Relaxed structures: GeSi2

In GeSi2, one Si atom in 16 (site 3 of 4) was replaced by B, P or Sn. All runs used one cell of 24 atoms, in which the atoms and the lattice relaxed.

GeSi2 (C2/m), relaxed in PBEsol (GPAW):
{"group": "C2/m", "cell": {"a": 20.268, "b": 3.899, "c": 6.759, "beta": 109.45}, "sites": [["Ge", "4i", 0.1445, 0.5, 0.3149], ["Ge", "4i", 0.1884, 0, 0.1833], ["Si", "4i", 0.0187, 0.5, 0.186], ["Si", "4i", 0.021, 0, 0.6869], ["Si", "4i", 0.1444, 0, 0.807], ["Si", "4i", 0.1859, 0.5, 0.6905]]}

B substituting for Si (site 3 of 4) in GeSi2 (C2/m), 1 in 16, relaxed in PBEsol (GPAW):
24
Lattice="-2.214 -3.8442 6.2864 2.2107 -3.8391 -6.2845 10.0221 1.9252 0.0227" pbc="T T T"
Si 8.98 -1.915 -5.005
Si 11.145 -1.915 -4.055
B 1.11 -3.843 -1.97
Ge 7.863 -0.022 -1.959
Si 4.405 -5.709 -1.901
Ge 7.905 -3.819 -1.944
Si 4.354 -1.966 -1.923
Si 3.057 -3.843 -1.305
Si 10.189 -3.646 -1.215
Si 10.171 -0.184 -1.222
Ge 6.693 -5.744 -1.107
Ge 6.613 -1.936 -1.144
Si -0.062 -5.792 1.141
Ge 3.351 -3.84 1.082
Si -0.058 -1.895 1.142
Si 6.716 -1.922 1.237
Ge 3.365 0.001 1.157
Si 5.582 -3.848 1.941
Ge 2.167 -5.744 1.987
Ge 2.176 -1.933 1.999
Si 8.937 -1.917 2.001
Si 5.607 0.011 1.964
Si -1.138 -3.844 4.337
Si 1.096 -3.832 5.059

P substituting for Si (site 3 of 4) in GeSi2 (C2/m), 1 in 16, relaxed in PBEsol (GPAW):
24
Lattice="-2.2485 -3.9052 6.3713 2.2536 -3.9006 -6.3666 10.0459 1.9449 -0.0304" pbc="T T T"
Si 8.966 -1.953 -5.138
Si 11.199 -1.956 -4.407
Si 4.426 -5.853 -1.974
P 1.108 -3.902 -1.996
Ge 7.865 -3.889 -2.032
Si 4.396 -1.956 -1.988
Ge 7.831 -0.021 -2.042
Ge 6.711 -5.845 -1.163
Si 3.31 -3.907 -1.248
Si 10.11 -3.921 -1.201
Ge 6.656 -1.97 -1.175
Si 10.091 0.008 -1.209
Ge 3.35 -3.906 1.145
Si -0.034 -5.843 1.195
Si -0.037 -1.965 1.193
Si 6.71 -1.957 1.214
Ge 3.375 -0.003 1.155
Si 5.616 -3.907 1.937
Ge 2.209 -5.862 2.003
Si 8.93 -1.958 1.967
Ge 2.209 -1.95 2.006
Si 5.628 -0.007 1.951
Si -1.113 -3.905 4.362
Si 1.096 -3.904 5.138

Sn substituting for Si (site 3 of 4) in GeSi2 (C2/m), 1 in 16, relaxed in PBEsol (GPAW):
24
Lattice="-2.2701 -3.9308 6.4246 2.2697 -3.9305 -6.4245 10.2175 1.9658 0.001" pbc="T T T"
Si 9.069 -1.966 -5.222
Si 11.328 -1.965 -4.547
Ge 7.938 -3.956 -2.023
Sn 1.149 -3.931 -2.011
Si 4.544 -1.942 -1.986
Ge 7.988 0.024 -2.011
Si 10.183 -4.036 -1.159
Si 3.55 -3.924 -1.177
Ge 6.817 -1.947 -1.179
Si 10.208 0.107 -1.148
Si -0.046 -5.899 1.192
Ge 3.457 -3.93 1.222
Si -0.045 -1.963 1.194
Si 6.826 -1.964 1.237
Ge 3.436 0 1.179
Ge 2.236 -5.901 2.023
Si 5.735 -3.93 2.012
Ge 2.23 -1.959 2.016
Si 9.069 -1.965 2.011
Si 5.718 -0.002 1.99
Si -1.131 -3.93 4.414
Si 2.226 -1.984 4.423
Si 1.113 -3.934 5.189
Ge 4.47 -1.986 5.222
